Relaxed structures: MnS

Biaxial strain was applied to MnS in the (001) plane. Positive strain is tensile. The atoms and the rest of the lattice relaxed, so that the only stress is the imposed one.

MnS (I-4m2), -0.75% biaxial strain in the (001) plane, spin-polarized, relaxed in PBE (VASP):
{"group": "I-4m2", "cell": {"a": 3.883, "c": 5.434}, "sites": [["Mn", "2a", 0, 0, 0], ["S", "2d", 0, 0.5, 0.75]]}

MnS (I-4m2), -1.5% biaxial strain in the (001) plane, spin-polarized, relaxed in PBE (VASP):
{"group": "I-4m2", "cell": {"a": 3.854, "c": 5.489}, "sites": [["Mn", "2a", 0, 0, 0], ["S", "2d", 0, 0.5, 0.75]]}

MnS (I-4m2), -2.25% biaxial strain in the (001) plane, spin-polarized, relaxed in PBE (VASP):
{"group": "I-4m2", "cell": {"a": 3.824, "c": 5.543}, "sites": [["Mn", "2a", 0, 0, 0], ["S", "2d", 0, 0.5, 0.75]]}

MnS (I-4m2), -2.25% biaxial strain in the (001) plane, other dimensions held, spin-polarized, relaxed in PBE (VASP):
{"group": "I-4m2", "cell": {"a": 3.824, "c": 5.378}, "sites": [["Mn", "2a", 0, 0, 0], ["S", "2d", 0, 0.5, 0.75]]}
